Relaxed structures: YC2

Biaxial strain was applied to YC2 in the (001) plane. Positive strain is tensile. The atoms and the rest of the lattice relaxed, so that the only stress is the imposed one.

YC2 (I4/mmm), relaxed in SOGGA (VASP):
{"group": "I4/mmm", "cell": {"a": 3.608, "c": 6.142}, "sites": [["C", "4e", 0, 0, 0.3938], ["Y", "2a", 0, 0, 0]]}

YC2 (I4/mmm), relaxed in rSCAN (VASP):
{"group": "I4/mmm", "cell": {"a": 3.671, "c": 6.171}, "sites": [["C", "4e", 0, 0, 0.3953], ["Y", "2a", 0, 0, 0]]}

YC2 (I4/mmm), relaxed in rev-vdW-DF2 (CP2K):
{"group": "I4/mmm", "cell": {"a": 3.66, "c": 6.176}, "sites": [["C", "4e", 0, 0, 0.3947], ["Y", "2a", 0, 0, 0]]}

YC2 (I4/mmm), -2% biaxial strain in the (001) plane, relaxed in r2SCAN (our DFT code):
{"group": "I4/mmm", "cell": {"a": 3.603, "c": 6.198}, "sites": [["C", "4e", 0, 0, 0.3956], ["Y", "2a", 0, 0, 0]]}

YC2 (I4/mmm), -2% biaxial strain in the (001) plane, relaxed in PBEsol (our DFT code):
{"group": "I4/mmm", "cell": {"a": 3.552, "c": 6.162}, "sites": [["C", "4e", 0, 0, 0.3945], ["Y", "2a", 0, 0, 0]]}

YC2 (I4/mmm), -2% biaxial strain in the (001) plane, relaxed in SOGGA (VASP):
{"group": "I4/mmm", "cell": {"a": 3.536, "c": 6.154}, "sites": [["C", "4e", 0, 0, 0.3939], ["Y", "2a", 0, 0, 0]]}

YC2 (I4/mmm), -2% biaxial strain in the (001) plane, relaxed in rSCAN (VASP):
{"group": "I4/mmm", "cell": {"a": 3.598, "c": 6.185}, "sites": [["C", "4e", 0, 0, 0.3955], ["Y", "2a", 0, 0, 0]]}

YC2 (I4/mmm), -2% biaxial strain in the (001) plane, relaxed in HSE06 (our DFT code):
{"group": "I4/mmm", "cell": {"a": 3.595, "c": 6.175}, "sites": [["C", "4e", 0, 0, 0.3957], ["Y", "2a", 0, 0, 0]]}

YC2 (I4/mmm), -2% biaxial strain in the (001) plane, relaxed in HISS (our DFT code):
{"group": "I4/mmm", "cell": {"a": 3.596, "c": 6.164}, "sites": [["C", "4e", 0, 0, 0.3964], ["Y", "2a", 0, 0, 0]]}

YC2 (I4/mmm), -2% biaxial strain in the (001) plane, relaxed in rev-vdW-DF2 (CP2K):
{"group": "I4/mmm", "cell": {"a": 3.587, "c": 6.189}, "sites": [["C", "4e", 0, 0, 0.3948], ["Y", "2a", 0, 0, 0]]}

YC2 (I4/mmm), -1% biaxial strain in the (001) plane, relaxed in r2SCAN (our DFT code):
{"group": "I4/mmm", "cell": {"a": 3.64, "c": 6.191}, "sites": [["C", "4e", 0, 0, 0.3955], ["Y", "2a", 0, 0, 0]]}

YC2 (I4/mmm), -1% biaxial strain in the (001) plane, relaxed in PBEsol (our DFT code):
{"group": "I4/mmm", "cell": {"a": 3.588, "c": 6.155}, "sites": [["C", "4e", 0, 0, 0.3944], ["Y", "2a", 0, 0, 0]]}

YC2 (I4/mmm), -1% biaxial strain in the (001) plane, relaxed in SOGGA (VASP):
{"group": "I4/mmm", "cell": {"a": 3.572, "c": 6.148}, "sites": [["C", "4e", 0, 0, 0.3938], ["Y", "2a", 0, 0, 0]]}

YC2 (I4/mmm), -1% biaxial strain in the (001) plane, relaxed in rSCAN (VASP):
{"group": "I4/mmm", "cell": {"a": 3.635, "c": 6.178}, "sites": [["C", "4e", 0, 0, 0.3954], ["Y", "2a", 0, 0, 0]]}

YC2 (I4/mmm), -1% biaxial strain in the (001) plane, relaxed in HSE06 (our DFT code):
{"group": "I4/mmm", "cell": {"a": 3.632, "c": 6.167}, "sites": [["C", "4e", 0, 0, 0.3956], ["Y", "2a", 0, 0, 0]]}

YC2 (I4/mmm), -1% biaxial strain in the (001) plane, relaxed in HISS (our DFT code):
{"group": "I4/mmm", "cell": {"a": 3.633, "c": 6.156}, "sites": [["C", "4e", 0, 0, 0.3963], ["Y", "2a", 0, 0, 0]]}

YC2 (I4/mmm), -1% biaxial strain in the (001) plane, relaxed in rev-vdW-DF2 (CP2K):
{"group": "I4/mmm", "cell": {"a": 3.624, "c": 6.182}, "sites": [["C", "4e", 0, 0, 0.3948], ["Y", "2a", 0, 0, 0]]}

YC2 (I4/mmm), +1% biaxial strain in the (001) plane, relaxed in r2SCAN (our DFT code):
{"group": "I4/mmm", "cell": {"a": 3.713, "c": 6.177}, "sites": [["C", "4e", 0, 0, 0.3954], ["Y", "2a", 0, 0, 0]]}

YC2 (I4/mmm), +1% biaxial strain in the (001) plane, relaxed in PBEsol (our DFT code):
{"group": "I4/mmm", "cell": {"a": 3.661, "c": 6.143}, "sites": [["C", "4e", 0, 0, 0.3942], ["Y", "2a", 0, 0, 0]]}

YC2 (I4/mmm), +1% biaxial strain in the (001) plane, relaxed in SOGGA (VASP):
{"group": "I4/mmm", "cell": {"a": 3.644, "c": 6.136}, "sites": [["C", "4e", 0, 0, 0.3937], ["Y", "2a", 0, 0, 0]]}

YC2 (I4/mmm), +1% biaxial strain in the (001) plane, relaxed in rSCAN (VASP):
{"group": "I4/mmm", "cell": {"a": 3.708, "c": 6.164}, "sites": [["C", "4e", 0, 0, 0.3952], ["Y", "2a", 0, 0, 0]]}

YC2 (I4/mmm), +1% biaxial strain in the (001) plane, relaxed in HSE06 (our DFT code):
{"group": "I4/mmm", "cell": {"a": 3.706, "c": 6.154}, "sites": [["C", "4e", 0, 0, 0.3954], ["Y", "2a", 0, 0, 0]]}

YC2 (I4/mmm), +1% biaxial strain in the (001) plane, relaxed in HISS (our DFT code):
{"group": "I4/mmm", "cell": {"a": 3.706, "c": 6.143}, "sites": [["C", "4e", 0, 0, 0.3961], ["Y", "2a", 0, 0, 0]]}

YC2 (I4/mmm), +1% biaxial strain in the (001) plane, relaxed in rev-vdW-DF2 (CP2K):
{"group": "I4/mmm", "cell": {"a": 3.697, "c": 6.171}, "sites": [["C", "4e", 0, 0, 0.3946], ["Y", "2a", 0, 0, 0]]}

YC2 (I4/mmm), +2% biaxial strain in the (001) plane, relaxed in r2SCAN (our DFT code):
{"group": "I4/mmm", "cell": {"a": 3.75, "c": 6.171}, "sites": [["C", "4e", 0, 0, 0.3953], ["Y", "2a", 0, 0, 0]]}

YC2 (I4/mmm), +2% biaxial strain in the (001) plane, relaxed in PBEsol (our DFT code):
{"group": "I4/mmm", "cell": {"a": 3.697, "c": 6.137}, "sites": [["C", "4e", 0, 0, 0.3942], ["Y", "2a", 0, 0, 0]]}

YC2 (I4/mmm), +2% biaxial strain in the (001) plane, relaxed in SOGGA (VASP):
{"group": "I4/mmm", "cell": {"a": 3.68, "c": 6.131}, "sites": [["C", "4e", 0, 0, 0.3937], ["Y", "2a", 0, 0, 0]]}

YC2 (I4/mmm), +2% biaxial strain in the (001) plane, relaxed in rSCAN (VASP):
{"group": "I4/mmm", "cell": {"a": 3.745, "c": 6.158}, "sites": [["C", "4e", 0, 0, 0.3952], ["Y", "2a", 0, 0, 0]]}

YC2 (I4/mmm), +2% biaxial strain in the (001) plane, relaxed in HSE06 (our DFT code):
{"group": "I4/mmm", "cell": {"a": 3.742, "c": 6.148}, "sites": [["C", "4e", 0, 0, 0.3953], ["Y", "2a", 0, 0, 0]]}

YC2 (I4/mmm), +2% biaxial strain in the (001) plane, relaxed in HISS (our DFT code):
{"group": "I4/mmm", "cell": {"a": 3.743, "c": 6.137}, "sites": [["C", "4e", 0, 0, 0.396], ["Y", "2a", 0, 0, 0]]}

YC2 (I4/mmm), +2% biaxial strain in the (001) plane, relaxed in rev-vdW-DF2 (CP2K):
{"group": "I4/mmm", "cell": {"a": 3.734, "c": 6.166}, "sites": [["C", "4e", 0, 0, 0.3946], ["Y", "2a", 0, 0, 0]]}

YC2 (I4/mmm), +2% biaxial strain in the (001) plane, other dimensions held, relaxed in r2SCAN (our DFT code):
{"group": "I4/mmm", "cell": {"a": 3.75, "c": 6.184}, "sites": [["C", "4e", 0, 0, 0.3955], ["Y", "2a", 0, 0, 0]]}

YC2 (I4/mmm), +2% biaxial strain in the (001) plane, other dimensions held, relaxed in PBEsol (our DFT code):
{"group": "I4/mmm", "cell": {"a": 3.697, "c": 6.149}, "sites": [["C", "4e", 0, 0, 0.3943], ["Y", "2a", 0, 0, 0]]}

YC2 (I4/mmm), +2% biaxial strain in the (001) plane, other dimensions held, relaxed in SOGGA (VASP):
{"group": "I4/mmm", "cell": {"a": 3.68, "c": 6.142}, "sites": [["C", "4e", 0, 0, 0.3938], ["Y", "2a", 0, 0, 0]]}

YC2 (I4/mmm), +2% biaxial strain in the (001) plane, other dimensions held, relaxed in rSCAN (VASP):
{"group": "I4/mmm", "cell": {"a": 3.745, "c": 6.171}, "sites": [["C", "4e", 0, 0, 0.3953], ["Y", "2a", 0, 0, 0]]}

YC2 (I4/mmm), +2% biaxial strain in the (001) plane, other dimensions held, relaxed in HSE06 (our DFT code):
{"group": "I4/mmm", "cell": {"a": 3.742, "c": 6.16}, "sites": [["C", "4e", 0, 0, 0.3955], ["Y", "2a", 0, 0, 0]]}

YC2 (I4/mmm), +2% biaxial strain in the (001) plane, other dimensions held, relaxed in HISS (our DFT code):
{"group": "I4/mmm", "cell": {"a": 3.743, "c": 6.149}, "sites": [["C", "4e", 0, 0, 0.3962], ["Y", "2a", 0, 0, 0]]}

YC2 (I4/mmm), +2% biaxial strain in the (001) plane, other dimensions held, relaxed in rev-vdW-DF2 (CP2K):
{"group": "I4/mmm", "cell": {"a": 3.734, "c": 6.176}, "sites": [["C", "4e", 0, 0, 0.3947], ["Y", "2a", 0, 0, 0]]}
